Relaxed structures: LaTiPO

In LaTiPO, one La atom in 8 was replaced by Y, Zr or Er. All runs used one cell of 32 atoms, in which the atoms and the lattice relaxed.

LaTiPO (P4/nmm), relaxed in r2SCAN:
{"group": "P4/nmm", "origin": 2, "cell": {"a": 4.1, "c": 8.985}, "sites": [["La", "2c", 0.25, 0.25, 0.366], ["O", "2b", 0.25, 0.75, 0.5], ["P", "2c", 0.25, 0.25, 0.8456], ["Ti", "2a", 0.25, 0.75, 0]]}

LaTiPO (P4/nmm), relaxed in PBEsol:
{"group": "P4/nmm", "origin": 2, "cell": {"a": 4.061, "c": 8.832}, "sites": [["La", "2c", 0.25, 0.25, 0.3647], ["O", "2b", 0.25, 0.75, 0.5], ["P", "2c", 0.25, 0.25, 0.8428], ["Ti", "2a", 0.25, 0.75, 0]]}

LaTiPO (P4/nmm), relaxed in r2SCAN+SOC:
{"group": "P4/nmm", "origin": 2, "cell": {"a": 4.1, "c": 8.982}, "sites": [["La", "2c", 0.25, 0.25, 0.366], ["O", "2b", 0.25, 0.75, 0.5], ["P", "2c", 0.25, 0.25, 0.8457], ["Ti", "2a", 0.25, 0.75, 0]]}

Y substituting for La in LaTiPO (P4/nmm), 1 in 8, relaxed in r2SCAN:
{"group": "I4mm", "cell": {"a": 8.172, "c": 17.859}, "sites": [["La", "2a", 0, 0, 0.6826], ["La", "4b", 0, 0.5, 0.1817], ["La", "8c", 0.2483, 0.2483, 0.3163], ["O", "8d", 0, 0.2434, 0.247], ["O", "8d", 0, 0.251, 0.7502], ["P", "2a", 0, 0, 0.4229], ["P", "2a", 0, 0, 0.9254], ["P", "4b", 0, 0.5, 0.4209], ["P", "8c", 0.2492, 0.2492, 0.5786], ["Ti", "8d", 0, 0.2512, 0.0016], ["Ti", "8d", 0, 0.2512, 0.5001], ["Y", "2a", 0, 0, 0.189]]}

Y substituting for La in LaTiPO (P4/nmm), 1 in 8, relaxed in PBEsol:
{"group": "I4mm", "cell": {"a": 8.094, "c": 17.558}, "sites": [["La", "2a", 0, 0, 0.6819], ["La", "4b", 0, 0.5, 0.1811], ["La", "8c", 0.2483, 0.2483, 0.317], ["O", "8d", 0, 0.2438, 0.2469], ["O", "8d", 0, 0.251, 0.7502], ["P", "2a", 0, 0, 0.4211], ["P", "2a", 0, 0, 0.9235], ["P", "4b", 0, 0.5, 0.4201], ["P", "8c", 0.2492, 0.2492, 0.5801], ["Ti", "8d", 0, 0.2506, 0.0016], ["Ti", "8d", 0, 0.2507, 0.5002], ["Y", "2a", 0, 0, 0.1878]]}

Y substituting for La in LaTiPO (P4/nmm), 1 in 8, relaxed in r2SCAN+SOC:
{"group": "I4mm", "cell": {"a": 8.171, "c": 17.853}, "sites": [["La", "2a", 0, 0, 0.6826], ["La", "4b", 0, 0.5, 0.1817], ["La", "8c", 0.2484, 0.2484, 0.3163], ["O", "8d", 0, 0.2433, 0.247], ["O", "8d", 0, 0.2508, 0.7501], ["P", "2a", 0, 0, 0.4238], ["P", "2a", 0, 0, 0.9262], ["P", "4b", 0, 0.5, 0.4201], ["P", "8c", 0.2492, 0.2492, 0.5785], ["Ti", "8d", 0, 0.2519, 0.0016], ["Ti", "8d", 0, 0.252, 0.5001], ["Y", "2a", 0, 0, 0.1891]]}

Zr substituting for La in LaTiPO (P4/nmm), 1 in 8, relaxed in r2SCAN:
{"group": "I4mm", "cell": {"a": 8.108, "c": 17.77}, "sites": [["La", "2a", 0, 0, 0.6815], ["La", "4b", 0, 0.5, 0.1786], ["La", "8c", 0.2491, 0.2491, 0.3182], ["O", "8d", 0, 0.2319, 0.2429], ["O", "8d", 0, 0.2538, 0.7509], ["P", "2a", 0, 0, 0.4203], ["P", "2a", 0, 0, 0.9246], ["P", "4b", 0, 0.5, 0.4185], ["P", "8c", 0.2475, 0.2475, 0.5812], ["Ti", "8d", 0, 0.2509, 0.0031], ["Ti", "8d", 0, 0.2514, 0.5001], ["Zr", "2a", 0, 0, 0.1939]]}

Zr substituting for La in LaTiPO (P4/nmm), 1 in 8, relaxed in PBEsol:
{"group": "I4mm", "cell": {"a": 8.026, "c": 17.491}, "sites": [["La", "2a", 0, 0, 0.6812], ["La", "4b", 0, 0.5, 0.1782], ["La", "8c", 0.2486, 0.2486, 0.3188], ["O", "8d", 0, 0.2328, 0.2425], ["O", "8d", 0, 0.2538, 0.7511], ["P", "2a", 0, 0, 0.4185], ["P", "2a", 0, 0, 0.9223], ["P", "4b", 0, 0.5, 0.4178], ["P", "8c", 0.2479, 0.2479, 0.5828], ["Ti", "8d", 0, 0.2501, 0.0031], ["Ti", "8d", 0, 0.2508, 0.5003], ["Zr", "2a", 0, 0, 0.1919]]}

Zr substituting for La in LaTiPO (P4/nmm), 1 in 8, relaxed in r2SCAN+SOC:
{"group": "I4mm", "cell": {"a": 8.109, "c": 17.759}, "sites": [["La", "2a", 0, 0, 0.6816], ["La", "4b", 0, 0.5, 0.1786], ["La", "8c", 0.2491, 0.2491, 0.3182], ["O", "8d", 0, 0.2318, 0.2429], ["O", "8d", 0, 0.2537, 0.7509], ["P", "2a", 0, 0, 0.421], ["P", "2a", 0, 0, 0.9251], ["P", "4b", 0, 0.5, 0.4179], ["P", "8c", 0.2476, 0.2476, 0.5812], ["Ti", "8d", 0, 0.2513, 0.003], ["Ti", "8d", 0, 0.2519, 0.5001], ["Zr", "2a", 0, 0, 0.1939]]}
